Computed properties of LaGdO3 (P3m1)

The starting structure is that of La2O3 (P-3m1), with 1/2 of the La replaced by Gd in one ordered arrangement.

The geometry is from PBEsol (VASP, 520 eV cutoff) under symmetry constraints. Single-point runs followed with the hybrid HSE03 (VASP). Values from the machine-learned potential MACE-MPA-0 follow a separate relaxation.

Computing times, on virtual CPUs of a shared server
Method | k-points | One run
PBEsol (VASP) | 7×7×4 | 11 min on 2 CPUs
r2SCAN (VASP) | 7×7×4 | 13 min on 1 CPU
HSE03 (VASP) | 4×4×2 | 8.5 min on 6 CPUs
MACE-MPA-0 | n/a | under 1 s on 1 CPU
One run is the wall time to compute the 5-atom cell from scratch, at fixed geometry with those k-points, plus any analysis of its bands, orbitals and charges, which differs between methods.

PBEsol: The 4f electrons are frozen in the core as in Lu3+, so there are no 4f levels or moments; without U the 4f levels lie too near the Fermi level. HSE03: The 4f electrons are frozen in the core as in Lu3+, so there are no 4f levels or moments; an open 4f shell can settle in one of several states. The spins were started parallel, and another order may lie lower. A review of the runs doubts the band gap from HSE03 (VASP), as the k-points may have missed a band edge, or a crossing of bands.

The crystal is trigonal (P3m1). Its primitive cell in POSCAR format:
LaGdO3
1.0
3.8105 0 0
-1.9052 3.3 0
0 0 5.9313
O La Gd
3 1 1
Direct
0 0 0.3406
0.6667 0.3333 0.6358
0.3333 0.6667 0.9999
0 0 0.7662
0.6667 0.3333 0.2575

La has 7 O at 2.33 to 2.60 Å; Gd has 7 O at 2.24 to 2.68 Å.

At 0 K, MACE-MPA-0 finds almost no stiffness against one strain.

Band gap (eV): PBEsol gives 3.30, HSE03 gives 5.34
Formation energy (eV/atom): PBEsol gives −3.529, MACE-MPA-0 gives −3.582
Spin moment per atom (μB): PBEsol gives 1.40, HSE03 gives 1.40
Volume per atom (Å³): PBEsol gives 14.92, MACE-MPA-0 gives 15.51
Harmonic-mean hole mass (m_e): PBEsol gives 1.26

In PBEsol the valence edge is mainly O p; the conduction edge is mainly Gd f.

A sample of this composition has been made, with a cell that fits C2/m (Pavunny et al., 2014).